Tetragonal Sc8Zr2MgZn from first principles

This crystal was modelled from Sc4ZrZn (P4/mmm) by replacing 50% of the Zn by Hg in an ordered pattern, then replacing Hg by Mg.

How was it computed?
Our DFT code relaxed the cell in r2SCAN, with our DFT code's soft PAW datasets, plane waves to 500 eV, Gaussian smearing of 0.1 eV. A copy was also relaxed with the hybrid HSEsol (our DFT code) and PBEsol (our DFT code).

Computing times, on virtual CPUs of a shared AMD EPYC server
Method | k-points | One run
r2SCAN (our DFT code) | 7×7×7 | 2.1 min on 1 CPU
PBEsol (our DFT code) | 7×7×7 | 51 s on 1 CPU
MS-PBEl (VASP) | 7×7×7 | not given
r2SCAN+SOC (our DFT code) | 7×7×7 | 69 s on 4 CPUs
HSEsol (our DFT code) | 7×7×7 | 71 s on 16 CPUs
One run is the wall time to compute the 12-atom cell from scratch, at fixed geometry with those k-points, plus any analysis of its bands, orbitals and charges, which differs between methods.

HSEsol tends to make a metal's bands too wide and its moments too large, so a GGA is often nearer to measurement. HSEsol is HSE06's screened hybrid on PBEsol in place of PBE. The density of states is a broadened average over interpolated bands, and can be 20% or more from the value at the Fermi level itself.

Where are the atoms?
The crystal is tetragonal (I4/mmm). Its primitive cell in extended XYZ format, in Å:
12
Lattice="-3.2777 0 -3.2777 -3.2777 0 3.2777 3.2777 12.9656 0" pbc="T T T"
Sc 0 4.607 0
Sc -3.278 4.607 0
Sc 0 8.359 0
Sc -3.278 8.359 0
Sc -1.639 2.204 1.639
Sc -1.639 2.178 -1.639
Sc -1.639 10.761 1.639
Sc -1.639 10.788 -1.639
Mg -1.639 6.483 1.639
Zn -1.639 6.483 -1.639
Zr 0 0 0
Zr -3.278 0 0

What does the calculation predict?
Formation energy (eV/atom): r2SCAN gives −0.039, PBEsol gives −0.035
Volume per atom (Å³): r2SCAN gives 23.22, HSEsol gives 22.76, PBEsol gives 22.15
Bulk modulus (GPa): PBEsol gives 64
Density of states within 0.4 eV of E_F (states/eV per atom): r2SCAN gives 1.27, HSEsol gives 0.90, PBEsol gives 1.37
Shear modulus (GPa): PBEsol gives 31
Debye temperature from elasticity (K): PBEsol gives 333

It has no band gap in r2SCAN, and the states at the Fermi level are mainly Sc d. It has none in HSEsol either.

What is known of its stability?
At 0 K, r2SCAN finds no imaginary vibration at the zone centre.